Relaxed structures: Ge6Si5C

Hydrostatic pressure was applied to Ge6Si5C. The atoms and the lattice relaxed at each pressure.

Ge6Si5C (P3m1), at 5 GPa, relaxed in PBEsol (GPAW):
{"group": "P3m1", "cell": {"a": 3.729, "c": 18.694}, "sites": [["C", "1a", 0, 0, 0.186], ["Ge", "1a", 0, 0, 0.2927], ["Ge", "1a", 0, 0, 0.5168], ["Ge", "1a", 0, 0, 0.9849], ["Ge", "1c", "2/3", "1/3", 0.0356], ["Ge", "1c", "2/3", "1/3", 0.3448], ["Ge", "1c", "2/3", "1/3", 0.6893], ["Si", "1a", 0, 0, 0.6431], ["Si", "1a", 0, 0, 0.8586], ["Si", "1c", "2/3", "1/3", 0.162], ["Si", "1c", "2/3", "1/3", 0.4703], ["Si", "1c", "2/3", "1/3", 0.816]]}

Ge6Si5C (P3m1), at 10 GPa, relaxed in PBEsol (GPAW):
{"group": "P3m1", "cell": {"a": 3.669, "c": 18.489}, "sites": [["C", "1a", 0, 0, 0.1851], ["Ge", "1a", 0, 0, 0.2922], ["Ge", "1a", 0, 0, 0.5171], ["Ge", "1a", 0, 0, 0.9847], ["Ge", "1c", "2/3", "1/3", 0.0364], ["Ge", "1c", "2/3", "1/3", 0.3449], ["Ge", "1c", "2/3", "1/3", 0.6897], ["Si", "1a", 0, 0, 0.6428], ["Si", "1a", 0, 0, 0.859], ["Si", "1c", "2/3", "1/3", 0.1623], ["Si", "1c", "2/3", "1/3", 0.47], ["Si", "1c", "2/3", "1/3", 0.8158]]}

Ge6Si5C (P3m1), at 20 GPa, relaxed in PBEsol (GPAW):
{"group": "P3m1", "cell": {"a": 3.571, "c": 18.193}, "sites": [["C", "1a", 0, 0, 0.1838], ["Ge", "1a", 0, 0, 0.291], ["Ge", "1a", 0, 0, 0.5176], ["Ge", "1a", 0, 0, 0.9844], ["Ge", "1c", "2/3", "1/3", 0.038], ["Ge", "1c", "2/3", "1/3", 0.3452], ["Ge", "1c", "2/3", "1/3", 0.6903], ["Si", "1a", 0, 0, 0.6422], ["Si", "1a", 0, 0, 0.8597], ["Si", "1c", "2/3", "1/3", 0.1631], ["Si", "1c", "2/3", "1/3", 0.4693], ["Si", "1c", "2/3", "1/3", 0.8154]]}

Ge6Si5C (P3m1), at 20 GPa, relaxed in rSCAN (VASP):
{"group": "P3m1", "cell": {"a": 3.581, "c": 18.103}, "sites": [["C", "1a", 0, 0, 0.1853], ["Ge", "1a", 0, 0, 0.293], ["Ge", "1a", 0, 0, 0.5174], ["Ge", "1a", 0, 0, 0.9842], ["Ge", "1c", "2/3", "1/3", 0.036], ["Ge", "1c", "2/3", "1/3", 0.3458], ["Ge", "1c", "2/3", "1/3", 0.6897], ["Si", "1a", 0, 0, 0.6426], ["Si", "1a", 0, 0, 0.8591], ["Si", "1c", "2/3", "1/3", 0.1613], ["Si", "1c", "2/3", "1/3", 0.4703], ["Si", "1c", "2/3", "1/3", 0.8153]]}
